Fe6Co2PtNi3 (Amm2)

The starting structure is that of CoFe (Pm-3m), with 1/2 of the Co replaced by Ni and 1/6 of the Co replaced by Pt in one ordered arrangement.

How was it computed?
PBEsol: plane-wave DFT (VASP), gave the structure
PET-OMat-S: machine-learned potential, relaxed for itself
LDA: all-electron DFT (FLEUR), at the PBEsol geometry

Computing times, on virtual CPUs of a shared Intel Xeon server
Method | k-points | One run
PBEsol (VASP) | 9×7×7 | not given
LDA (FLEUR) | 9×7×7 | 66 min on 8 CPUs
PET-OMat-S | n/a | under 1 s on 1 CPU
One run is the wall time to compute the 12-atom cell from scratch, at fixed geometry with those k-points, plus any analysis of its bands, orbitals and charges, which differs between methods.

The density of states is a broadened average over interpolated bands, and can be 20% or more from the value at the Fermi level itself. The spins were started parallel, and another order may lie lower.

What does the calculation predict?
Property | Method and value
Formation energy (eV/atom) | PBEsol gives −0.035, PET-OMat-S gives −0.053
Bulk modulus (GPa) | PET-OMat-S gives 163
Density of states within 0.4 eV of E_F (states/eV per atom) | PBEsol gives 1.13, LDA gives 1.35

What is known of its stability?
At 0 K, PET-OMat-S finds no imaginary vibration in a supercell of 24 atoms.

Where are the atoms?
The crystal is orthorhombic (Amm2). Its primitive cell in POSCAR format:
Fe6Co2PtNi3
1.0
3.5213 0 0
0 2.5254 7.5729
0 -2.5254 7.5729
Fe Co Ni Pt
6 2 3 1
Direct
0 0.4959 0.0143
0 0.0143 0.4959
0 0.8339 0.3228
0 0.6664 0.1674
0 0.3228 0.8339
0 0.1674 0.6664
0.5 0.4965 0.4965
0.5 0.3339 0.3339
0.5 0.1653 0.1653
0.5 0.9984 0.9984
0.5 0.8375 0.8375
0.5 0.6677 0.6677